CsGdMnSe3 (Cmcm)

The starting structure is Crystallography Open Database 4327364.

VASP relaxed the atoms and the lattice in PBE+U, with PBE PAW potentials (Mn_pv, Se, Cs_sv, Gd), a 520 eV cutoff, Gaussian smearing of 0.05 eV, U = 6 eV on Gd f and 3×3×2 k-points along the computed cell's own vectors. The spins are collinear and spin–orbit coupling is left out, so no moment has an orbital part. An atom's moment is the part within a sphere round it, so the atoms' moments needn't add up to the cell's. In a test, such moments on V to Ni lay typically 0.2 to 0.4 μB from measured ordered moments. In a test, a search of spin orders like the one below ended with antiparallel spins for three in four known antiferromagnets, and with parallel ones for seven in eight ferromagnets.

Computing times, on virtual CPUs of a shared server
Method | k-points | Work | Runs | Total CPU time
PBE+U (VASP) | 3×3×2 | 1 cell of 24 atoms, relaxed | 7 | 26 h
A total includes any relaxation, mostly from another method's geometry, and further runs for band edges, spin states, other properties or references, whose cells and meshes can differ.

The PBE+U formation energy is against the pure elements, each relaxed by the same method. It includes the fitted corrections of Wang et al. (2021) that the Materials Project uses: −0.472 eV for each Se. In a test on known compounds, such values lay typically 0.05 eV per atom from measured enthalpies, and over 0.18 in one case of ten. It doesn't show whether the crystal is stable against other compounds.

Property | Method and value
Net spin moment of the 24-atom cell | PBE+U gives 0.00 μB
Formation energy | PBE+U gives −1.578 eV/atom
Volume | PBE+U gives 32.21 Å³ per atom

In PBE+U the state given has antiparallel spins that cancel, and a gap at the computed k-points. Its spins started with sizes of 5 μB on Mn and 7 μB on Gd. The cell was doubled to hold this order. The crystal was first relaxed from a start with parallel spins, and two other patterns of signs were then tried at that geometry. The lower lay 34 meV per atom of Gd or Mn below the first state, so it was relaxed in its turn and is the one given. The first had parallel spins, with a net moment of 48.00 μB for this cell. An order that wasn't tried may lie lower. The relaxation kept the symmetry of the atoms and their starting spins. Any distortions of under 0.02 Å were then averaged out.

The crystal is orthorhombic (Cmcm). Its 24-atom cell in extended XYZ format, in Å:
24
Lattice="2.1268 -8.1067 0 8.5072 0 0 0 0 11.209" pbc="T T T"
Mn 2.127 -0.553 8.407
Mn 4.254 -7.553 2.802
Mn 6.38 -0.553 8.407
Mn 8.507 -7.553 2.802
Se 2.127 -1.879 6.301
Se 4.254 -6.228 0.696
Se 4.254 -6.228 4.908
Se 2.127 -1.879 10.513
Se 2.127 -7.223 8.407
Se 4.254 -0.884 2.802
Se 6.38 -1.879 6.301
Se 8.507 -6.228 0.696
Se 8.507 -6.228 4.908
Se 6.38 -1.879 10.513
Se 6.38 -7.223 8.407
Se 8.507 -0.884 2.802
Cs 4.254 -4.168 8.407
Cs 2.127 -3.939 2.802
Cs 8.507 -4.168 8.407
Cs 6.38 -3.939 2.802
Gd 0 0 5.604
Gd 0 0 0
Gd 4.254 0 5.604
Gd 4.254 0 0

Spin moments in μB, in the same order of atoms:
PBE+U: 4.06 −4.06 −4.06 4.06 0.04 −0.04 −0.04 0.04 0.00 0.00 −0.04 0.04 0.04 −0.04 0.00 0.00 0.00 0.00 0.00 0.00 6.87 −6.87 −6.87 6.87

The measured lattice constant a is 4.2355 Å at 153 K (Mitchell et al., 2004), while PBE+U gives 4.254 Å. The measured lattice constant b is 15.761 Å at 153 K (Mitchell et al., 2004), while PBE+U gives 16.213 Å. The measured lattice constant c is 11.138 Å at 153 K (Mitchell et al., 2004), while PBE+U gives 11.209 Å.